Relaxed structures: GaBP2

In GaBP2, every P atom was replaced by As or Sb. Each began in the structure of GaBP2, and the atoms and the lattice relaxed within its symmetry.

GaBAs2 (R3m), relaxed in PBE (VASP):
{"group": "R3m", "cell": {"a": 3.729, "c": 18.603}, "sites": [["As", "3a", 0, 0, 0.1336], ["As", "3a", 0, 0, 0.6137], ["B", "3a", 0, 0, 0.5019], ["Ga", "3a", 0, 0, 0.0008]]}

GaBAs2 (R3m), held on the lattice of GaBP2, relaxed in PBE (VASP):
{"group": "R3m", "cell": {"a": 3.545, "c": 17.734}, "sites": [["As", "3a", 0, 0, 0.3869], ["As", "3a", 0, 0, 0.866], ["B", "3a", 0, 0, 0.4998], ["Ga", "3a", 0, 0, 0.9973]]}
